Relaxed structures: TiPtTe4

In TiPtTe4, every Pt atom was replaced by Zr, Mo or Sn. Each began in the structure of TiPtTe4, and the atoms and the lattice relaxed within its symmetry.

TiZrTe4 (P2/m), relaxed in rev-vdW-DF2 (VASP):
{"group": "P2/m", "cell": {"a": 6.58, "b": 3.837, "c": 6.688, "beta": 90.11}, "sites": [["Te", "2m", 0.2732, 0, 0.3231], ["Te", "2n", 0.2633, 0.5, 0.8435], ["Ti", "1a", 0, 0, 0], ["Zr", "1f", 0, 0.5, 0.5]]}

TiSnTe4 (P2/m), held on the lattice of TiPtTe4, relaxed in rev-vdW-DF2 (VASP):
{"group": "P2/m", "cell": {"a": 5.996, "b": 3.948, "c": 6.756, "beta": 90.49}, "sites": [["Sn", "1f", 0, 0.5, 0.5], ["Te", "2m", 0.2897, 0, 0.6928], ["Te", "2n", 0.2754, 0.5, 0.1467], ["Ti", "1a", 0, 0, 0]]}
